Relaxed structures: Ti3Ru

Films of Ti3Ru with (010) faces were cut to different thicknesses. Each has the bulk's composition, and bare surfaces. Indices refer to the conventional cell of the ordered crystal (Cmcm). On the cubic axes of the simpler crystal in which Ti and Ru aren't told apart, (010) is of the type {110}. The in-plane lattice was held at the bulk's, and all atoms relaxed.

Ti3Ru (Cmcm), relaxed in PBEsol:
{"group": "Cmcm", "cell": {"a": 6.364, "b": 8.844, "c": 4.309}, "sites": [["Ru", "4c", 0, 0.3721, 0.25], ["Ti", "4c", 0, 0.1049, 0.75], ["Ti", "8g", 0.2347, 0.3741, 0.75]]}

The (010) surface of Ti3Ru (Cmcm), 4.4 Å film, relaxed in r2SCAN:
8
Lattice="4.3057 0 0 0 6.4599 0 0 0 15.2628" pbc="T T F"
Ru 3.229 0 6.645
Ti 1.076 1.44 6.587
Ti 1.076 5.02 6.587
Ti 3.229 3.23 6.761
Ti 1.076 3.23 8.502
Ru 1.076 0 8.618
Ti 3.229 1.44 8.676
Ti 3.229 5.02 8.676

The (010) surface of Ti3Ru (Cmcm), 4.4 Å film, relaxed in PBEsol:
8
Lattice="4.3086 0 0 0 6.3641 0 0 0 15.2628" pbc="T T F"
Ti 1.077 1.429 6.584
Ti 1.077 4.935 6.584
Ru 3.231 0 6.656
Ti 3.231 3.182 6.774
Ti 1.077 3.182 8.488
Ru 1.077 0 8.607
Ti 3.231 1.429 8.679
Ti 3.231 4.935 8.679

The (010) surface of Ti3Ru (Cmcm), 8.8 Å film, relaxed in r2SCAN:
16
Lattice="4.3057 0 0 0 6.4599 0 0 0 19.6848" pbc="T T F"
Ti 1.076 1.377 6.57
Ti 3.229 3.23 6.632
Ti 1.076 5.083 6.57
Ru 3.229 0 6.685
Ti 1.076 3.23 8.475
Ti 3.229 1.557 8.735
Ti 3.229 4.903 8.735
Ru 1.076 0 8.783
Ti 1.076 1.673 10.95
Ru 3.229 3.23 10.902
Ti 1.076 4.787 10.95
Ti 3.229 0 11.21
Ru 1.076 3.23 13
Ti 1.076 0 13.053
Ti 3.229 1.853 13.114
Ti 3.229 4.607 13.114

The (010) surface of Ti3Ru (Cmcm), 8.8 Å film, relaxed in PBEsol:
16
Lattice="4.3086 0 0 0 6.3641 0 0 0 19.6848" pbc="T T F"
Ti 1.077 1.371 6.599
Ti 1.077 4.993 6.599
Ru 3.231 0 6.716
Ti 3.231 3.182 6.667
Ti 1.077 3.182 8.506
Ru 1.077 0 8.785
Ti 3.231 1.542 8.756
Ti 3.231 4.823 8.756
Ti 1.077 1.64 10.929
Ru 3.231 3.182 10.9
Ti 1.077 4.724 10.929
Ti 3.231 0 11.178
Ti 1.077 0 13.018
Ru 1.077 3.182 12.969
Ti 3.231 1.811 13.086
Ti 3.231 4.553 13.086

The (010) surface of Ti3Ru (Cmcm), 13.3 Å film, relaxed in r2SCAN:
24
Lattice="4.3057 0 0 0 6.4599 0 0 0 24.1067" pbc="T T F"
Ti 1.076 1.37 6.549
Ti 1.076 5.09 6.549
Ru 3.229 0 6.645
Ti 3.229 3.23 6.595
Ti 1.076 3.23 8.441
Ru 1.076 0 8.745
Ti 3.229 1.567 8.714
Ti 3.229 4.892 8.714
Ti 1.076 1.725 10.94
Ru 3.229 3.23 10.906
Ti 1.076 4.735 10.94
Ti 3.229 0 11.128
Ti 1.076 0 12.979
Ti 3.229 1.725 13.167
Ru 1.076 3.23 13.201
Ti 3.229 4.735 13.167
Ru 3.229 0 15.362
Ti 1.076 1.567 15.393
Ti 1.076 4.892 15.393
Ti 3.229 3.23 15.666
Ru 1.076 0 17.462
Ti 1.076 3.23 17.512
Ti 3.229 1.37 17.557
Ti 3.229 5.09 17.557

The (010) surface of Ti3Ru (Cmcm), 13.3 Å film, relaxed in PBEsol:
24
Lattice="4.3086 0 0 0 6.3641 0 0 0 24.1067" pbc="T T F"
Ti 1.077 1.365 6.605
Ti 1.077 4.999 6.605
Ru 3.231 0 6.707
Ti 3.231 3.182 6.664
Ti 1.077 3.182 8.503
Ru 1.077 0 8.78
Ti 3.231 1.551 8.762
Ti 3.231 4.813 8.762
Ti 1.077 1.688 10.943
Ru 3.231 3.182 10.925
Ti 1.077 4.676 10.943
Ti 3.231 0 11.131
Ti 1.077 0 12.976
Ti 3.231 1.688 13.164
Ru 1.077 3.182 13.182
Ti 3.231 4.676 13.164
Ru 3.231 0 15.326
Ti 1.077 1.551 15.345
Ti 1.077 4.813 15.345
Ti 3.231 3.182 15.604
Ru 1.077 0 17.4
Ti 1.077 3.182 17.442
Ti 3.231 1.365 17.502
Ti 3.231 4.999 17.502

The (010) surface of Ti3Ru (Cmcm), 17.7 Å film, relaxed in r2SCAN:
32
Lattice="4.3057 0 0 0 6.4599 0 0 0 28.5287" pbc="T T F"
Ti 1.076 1.372 6.524
Ti 1.076 5.088 6.524
Ru 3.229 0 6.62
Ti 3.229 3.23 6.569
Ti 1.076 3.23 8.415
Ru 1.076 0 8.721
Ti 3.229 1.565 8.683
Ti 3.229 4.895 8.683
Ti 1.076 1.732 10.908
Ru 3.229 3.23 10.864
Ti 1.076 4.728 10.908
Ti 3.229 0 11.091
Ti 1.076 0 12.948
Ti 3.229 1.719 13.142
Ti 3.229 4.741 13.142
Ru 1.076 3.23 13.16
Ru 3.229 0 15.368
Ti 1.076 1.511 15.387
Ti 1.076 4.949 15.387
Ti 3.229 3.23 15.58
Ti 1.076 3.23 17.438
Ti 3.229 1.498 17.621
Ti 3.229 4.962 17.621
Ru 1.076 0 17.665
Ti 1.076 1.665 19.845
Ru 3.229 3.23 19.808
Ti 1.076 4.795 19.845
Ti 3.229 0 20.113
Ru 1.076 3.23 21.909
Ti 1.076 0 21.959
Ti 3.229 1.858 22.005
Ti 3.229 4.602 22.005

The (010) surface of Ti3Ru (Cmcm), 17.7 Å film, relaxed in PBEsol:
32
Lattice="4.3086 0 0 0 6.3641 0 0 0 28.5287" pbc="T T F"
Ti 1.077 1.366 6.605
Ti 1.077 4.998 6.605
Ru 3.231 0 6.711
Ti 3.231 3.182 6.665
Ti 1.077 3.182 8.506
Ru 1.077 0 8.783
Ti 3.231 1.55 8.76
Ti 3.231 4.814 8.76
Ti 1.077 1.693 10.938
Ru 3.231 3.182 10.915
Ti 1.077 4.672 10.938
Ti 3.231 0 11.126
Ti 1.077 0 12.975
Ti 3.231 1.683 13.165
Ru 1.077 3.182 13.172
Ti 3.231 4.681 13.165
Ru 3.231 0 15.357
Ti 1.077 1.499 15.363
Ti 1.077 4.865 15.363
Ti 3.231 3.182 15.553
Ti 1.077 3.182 17.403
Ru 1.077 0 17.614
Ti 3.231 1.49 17.591
Ti 3.231 4.875 17.591
Ru 3.231 3.182 19.746
Ti 1.077 1.632 19.768
Ti 1.077 4.732 19.768
Ti 3.231 0 20.023
Ru 1.077 3.182 21.818
Ti 1.077 0 21.864
Ti 3.231 1.816 21.924
Ti 3.231 4.548 21.924
